AlGa3Si2O10 (Pnn2)

This crystal was built from Al2SiO5 (Pnnm) by replacing 75% of the Al by Ga in an ordered pattern.

The geometry is from r2SCAN (500 eV cutoff) under symmetry constraints. Single-point runs followed with the hybrid HSE06. Values from PBEsol follow a separate relaxation.

Computing times, on virtual CPUs of a shared Intel Xeon server
Method | k-points | One run
r2SCAN | 3×3×4 | 3.4 min on 2 CPUs
PBEsol | 3×3×4 | 3.8 min on 1 CPU
HISS | 2×2×2 | 3.1 min on 2 CPUs
HSE06 | 2×2×2 | 2.8 min on 2 CPUs
One run is the wall time to compute the 32-atom cell from scratch, at fixed geometry with those k-points, plus any analysis of its bands, orbitals and charges, which differs between methods.

{"space_group": "Pnn2 (No. 34)", "abc_angstrom": [7.957, 8.069, 5.684], "angles": [90, 90, 90], "sites": [["O", "4c", 0.0806, 0.1327, 0.0095], ["O", "4c", 0.395, 0.1013, 0.4955], ["O", "4c", 0.0782, 0.1371, 0.4937], ["O", "4c", 0.7753, 0.1382, 0.234], ["O", "4c", 0.2712, 0.3647, 0.2675], ["Al", "2a", 0, 0, 0.2438], ["Ga", "2a", 0, 0, 0.7593], ["Ga", "4c", 0.6326, 0.141, 0.4992], ["Si", "4c", 0.2539, 0.2461, 0.4991]]}

Band gap (eV): r2SCAN gives 4.50, HSE06 gives 5.68, PBEsol gives 3.70
Formation energy (eV/atom): r2SCAN gives −2.611, PBEsol gives −2.448
Volume per atom (Å³): r2SCAN gives 11.40, PBEsol gives 11.48
Mean static permittivity: r2SCAN gives 8.2, PBEsol gives 8.5
Bulk modulus (GPa): PBEsol gives 141

In r2SCAN the gap is direct; the valence edge is mainly O p; the conduction edge is mainly Ga s and O s.

At 0 K, r2SCAN finds no imaginary vibration at the zone centre. Its r2SCAN energy of mixing from Al2SiO5 and Ga2SiO5 in the Pnnm structure is +4 meV/atom.